Relaxed structures: Ba2CrO3F

One point defect at a time was put into Ba2CrO3F: Ba vacancy (next to 9 O); Ba vacancy (next to 5 F and 4 O). The perfect cell has 28 atoms. Its lattice was held, and the atoms relaxed.

Ba2CrO3F (P4/nmm), spin-polarized, relaxed in r2SCAN:
{"group": "P4/nmm", "origin": 2, "cell": {"a": 3.985, "c": 13.722}, "sites": [["Ba", "2c", 0.25, 0.25, 0.6227], ["Ba", "2c", 0.25, 0.25, 0.8954], ["Cr", "2c", 0.25, 0.25, 0.2315], ["F", "2c", 0.25, 0.25, 0.4185], ["O", "2c", 0.25, 0.25, 0.0941], ["O", "4f", 0.25, 0.75, 0.2508]]}

Ba2CrO3F (P4/nmm), spin-polarized, relaxed in PBEsol:
{"group": "P4/nmm", "origin": 2, "cell": {"a": 3.939, "c": 13.675}, "sites": [["Ba", "2c", 0.25, 0.25, 0.1045], ["Ba", "2c", 0.25, 0.25, 0.3769], ["Cr", "2c", 0.25, 0.25, 0.771], ["F", "2c", 0.25, 0.25, 0.579], ["O", "2c", 0.25, 0.25, 0.9076], ["O", "4f", 0.25, 0.75, 0.25]]}

Ba2CrO3F (P4/nmm), spin-polarized, relaxed in r2SCAN+rVV10:
{"group": "P4/nmm", "origin": 2, "cell": {"a": 3.973, "c": 13.597}, "sites": [["Ba", "2c", 0.25, 0.25, 0.6217], ["Ba", "2c", 0.25, 0.25, 0.8956], ["Cr", "2c", 0.25, 0.25, 0.2327], ["F", "2c", 0.25, 0.25, 0.4173], ["O", "2c", 0.25, 0.25, 0.0941], ["O", "4f", 0.25, 0.75, 0.2517]]}

A neutral Ba vacancy (next to 9 O) in Ba2CrO3F (P4/nmm), 28-atom cell, spin-polarized, relaxed in r2SCAN:
27
Lattice="-3.9854 3.9854 0 -3.9854 -3.9854 0 3.9854 0 13.7217" pbc="T T T"
O -3.988 -1.994 1.34
O -3.988 1.991 1.34
Ba -1.995 -0.001 1.424
Cr -3.988 -1.994 3.047
Cr -3.988 1.991 3.047
O -1.995 -1.945 3.444
O -3.938 -0.001 3.444
O -0.052 -0.001 3.444
O -1.995 1.942 3.444
Ba -5.981 -0.001 5.054
Ba -1.995 -0.001 5.21
F -3.988 -1.994 5.814
F -3.988 1.991 5.814
F -1.995 -0.001 8.049
F 1.99 -0.001 8.054
Ba -0.003 -1.994 8.531
Ba -0.003 1.991 8.531
O -1.995 -1.988 10.285
O -3.982 -0.001 10.285
O -0.009 -0.001 10.285
O -1.995 1.985 10.285
Cr -1.995 -0.001 10.516
Cr 1.99 -0.001 10.516
Ba -0.003 -1.994 12.338
O -1.995 -0.001 12.3
Ba -0.003 1.991 12.338
O 1.99 -0.001 12.398

A neutral Ba vacancy (next to 9 O) in Ba2CrO3F (P4/nmm), 28-atom cell, spin-polarized, relaxed in PBEsol:
27
Lattice="-3.9389 3.9389 0 -3.9389 -3.9389 0 3.9389 0 13.6746" pbc="T T T"
O -3.941 -1.971 1.305
O -3.941 1.968 1.305
Ba -1.972 -0.001 1.423
Cr -3.941 -1.971 3.021
Cr -3.941 1.968 3.021
O -1.972 -1.922 3.422
O -3.892 -0.001 3.422
O -0.052 -0.002 3.422
O -1.972 1.919 3.422
Ba -5.911 -0.001 5.014
Ba -1.972 -0.001 5.175
F -3.941 -1.971 5.824
F -3.941 1.968 5.824
F -1.972 -0.001 8.009
F 1.967 -0.001 8.01
Ba -0.003 -1.971 8.505
Ba -0.003 1.968 8.505
O -1.972 -1.97 10.255
O -3.94 -0.001 10.255
O -0.004 -0.001 10.255
O -1.972 1.967 10.255
Cr -1.972 -0.001 10.49
Cr 1.967 -0.001 10.506
Ba -0.003 -1.971 12.325
O -1.972 -0.001 12.267
Ba -0.003 1.968 12.325
O 1.967 -0.001 12.364

A neutral Ba vacancy (next to 9 O) in Ba2CrO3F (P4/nmm), 28-atom cell, spin-polarized, relaxed in r2SCAN+rVV10:
27
Lattice="-3.9731 3.9731 0 -3.9731 -3.9731 0 3.9731 0 13.5974" pbc="T T T"
O -3.976 -1.988 1.33
O -3.976 1.985 1.33
Ba -1.989 -0.001 1.408
Cr -3.976 -1.988 3.036
Cr -3.976 1.985 3.036
O -1.989 -1.94 3.423
O -3.927 -0.001 3.423
O -0.051 -0.001 3.423
O -1.989 1.937 3.423
Ba -5.962 -0.001 5.027
Ba -1.989 -0.001 5.177
F -3.976 -1.988 5.738
F -3.976 1.985 5.738
F -1.989 -0.001 7.974
F 1.984 -0.001 7.974
Ba -0.003 -1.988 8.442
Ba -0.003 1.985 8.442
O -1.989 -1.982 10.182
O -3.97 -0.001 10.182
O -0.008 -0.001 10.182
O -1.989 1.979 10.182
Cr -1.989 -0.001 10.415
Cr 1.984 -0.001 10.411
Ba -0.003 -1.988 12.232
O -1.989 -0.001 12.202
Ba -0.003 1.985 12.232
O 1.984 -0.001 12.291

A neutral Ba vacancy (next to 5 F and 4 O) in Ba2CrO3F (P4/nmm), 28-atom cell, spin-polarized, relaxed in r2SCAN:
27
Lattice="-3.9854 3.9854 0 -3.9854 -3.9854 0 3.9854 0 13.7217" pbc="T T T"
O -3.985 -1.993 1.444
O -3.985 1.993 1.444
Ba -1.993 0 1.491
Ba -5.978 0 1.651
Cr -3.985 -1.993 3.32
Cr -3.985 1.993 3.32
O -1.993 -1.946 3.39
O -3.939 0 3.39
O -0.047 0 3.39
O -1.993 1.946 3.39
Ba -1.993 0 5.221
F -3.985 -1.993 5.518
F -3.985 1.993 5.518
F -1.993 0 8.032
F 1.993 0 8.301
Ba 0 -1.993 8.416
Ba 0 1.993 8.416
O -1.993 -1.977 10.257
O -3.97 0 10.257
O -0.016 0 10.257
O -1.993 1.977 10.257
Cr -1.993 0 10.505
Cr 1.993 0 10.456
Ba 0 -1.993 12.288
O 1.993 0 12.349
Ba 0 1.993 12.288
O -1.993 0 12.368

A neutral Ba vacancy (next to 5 F and 4 O) in Ba2CrO3F (P4/nmm), 28-atom cell, spin-polarized, relaxed in PBEsol:
27
Lattice="-3.9389 3.9389 0 -3.9389 -3.9389 0 3.9389 0 13.6746" pbc="T T T"
O -3.939 -1.969 1.424
O -3.939 1.969 1.424
Ba -1.969 0 1.488
Ba -5.908 0 1.641
Cr -3.939 -1.969 3.288
Cr -3.939 1.969 3.288
O -1.969 -1.924 3.367
O -3.894 0 3.367
O -0.045 0 3.367
O -1.969 1.924 3.367
Ba -1.969 0 5.192
F -3.939 -1.969 5.515
F -3.939 1.969 5.515
F -1.969 0 7.973
F 1.969 0 8.277
Ba 0 -1.969 8.394
Ba 0 1.969 8.394
O -1.969 -1.953 10.229
O -3.922 0 10.229
O -0.016 0 10.229
O -1.969 1.953 10.229
Cr 1.969 0 10.44
Cr -1.969 0 10.498
Ba 0 -1.969 12.248
Ba 0 1.969 12.248
O -1.969 0 12.346
O 1.969 0 12.315

A neutral Ba vacancy (next to 5 F and 4 O) in Ba2CrO3F (P4/nmm), 28-atom cell, spin-polarized, relaxed in r2SCAN+rVV10:
27
Lattice="-3.9731 3.9731 0 -3.9731 -3.9731 0 3.9731 0 13.5974" pbc="T T T"
O -3.973 -1.987 1.42
O -3.973 1.987 1.42
Ba -1.987 0 1.466
Ba -5.96 0 1.619
Cr -3.973 -1.987 3.297
Cr -3.973 1.987 3.297
O -1.987 -1.942 3.368
O -3.928 0 3.368
O -0.045 0 3.368
O -1.987 1.942 3.368
Ba -1.987 0 5.185
F -3.973 -1.987 5.484
F -3.973 1.987 5.484
F -1.987 0 7.979
F 1.987 0 8.205
Ba 0 -1.987 8.323
Ba 0 1.987 8.323
O -1.987 -1.973 10.158
O -3.96 0 10.158
O -0.013 0 10.158
O -1.987 1.973 10.158
Cr -1.987 0 10.399
Cr 1.987 0 10.354
Ba 0 -1.987 12.183
O 1.987 0 12.246
Ba 0 1.987 12.183
O -1.987 0 12.266
